Relaxed structures: SiO2

Films of SiO2 with (100) faces were cut to different thicknesses. Each has the bulk's composition, and bare surfaces. The in-plane lattice was held at the bulk's, and all atoms relaxed.

SiO2 (P41212), relaxed in PBEsol (GPAW):
{"group": "P4_12_12", "cell": {"a": 5.016, "c": 6.979}, "sites": [["O", "8b", 0.1112, 0.2377, 0.8169], ["Si", "4a", 0.1977, 0.8023, 0.25]]}

The (100) surface of SiO2 (P41212), 5.0 Å film, relaxed in PBEsol (GPAW):
12
Lattice="5.013 0 0 0 6.9756 0 0 0 16.9795" pbc="T T F"
O 0.567 2.207 7.408
O 3.073 3.025 7.408
O 3.613 0.283 7.457
O 1.107 4.949 7.457
Si 4.071 1.827 7.888
Si 1.565 3.404 7.888
Si 0.942 5.315 9.091
Si 3.448 6.892 9.091
O 3.906 1.461 9.523
O 1.4 3.77 9.523
O 4.446 5.694 9.571
O 1.94 6.513 9.572

The (100) surface of SiO2 (P41212), 7.5 Å film, relaxed in PBEsol (GPAW):
18
Lattice="5.013 0 0 0 6.9756 0 0 0 19.4915" pbc="T T F"
O 0.614 2.154 7.445
O 3.12 3.077 7.445
Si 4.193 2.112 8.222
Si 1.687 3.119 8.222
O 3.569 0.617 8.359
O 1.063 4.615 8.359
O 1.99 2.549 9.746
O 4.496 2.682 9.746
Si 0.575 5.345 9.746
O 3.956 5.471 9.746
O 1.449 6.737 9.746
Si 3.082 6.862 9.746
O 3.569 0.617 11.133
O 1.063 4.615 11.133
Si 4.193 2.112 11.269
Si 1.687 3.119 11.269
O 0.614 2.154 12.047
O 3.12 3.077 12.047

The (100) surface of SiO2 (P41212), 10.0 Å film, relaxed in PBEsol (GPAW):
24
Lattice="5.013 0 0 0 6.9756 0 0 0 22.0036" pbc="T T F"
O 3.148 0.342 6.19
O 4.771 2.668 6.557
Si 3.583 1.528 7.055
O 2.38 2.652 7.547
Si 0.898 3.156 7.534
O 0.654 4.406 8.498
O 4.279 1.252 8.598
O 2.592 6.18 9.17
Si 3.8 0.167 9.723
Si 1.31 5.339 9.708
O 0.088 6.283 10.214
O 1.8 4.393 10.938
O 3.213 0.905 11.066
O 4.925 2.795 11.79
Si 3.703 1.851 12.296
Si 1.213 3.655 12.281
O 2.421 2.692 12.833
O 0.734 4.74 13.405
O 4.36 0.919 13.506
O 2.633 6.14 14.456
Si 4.115 6.644 14.469
Si 1.43 5.016 14.949
O 0.242 6.156 15.447
O 1.865 3.83 15.813
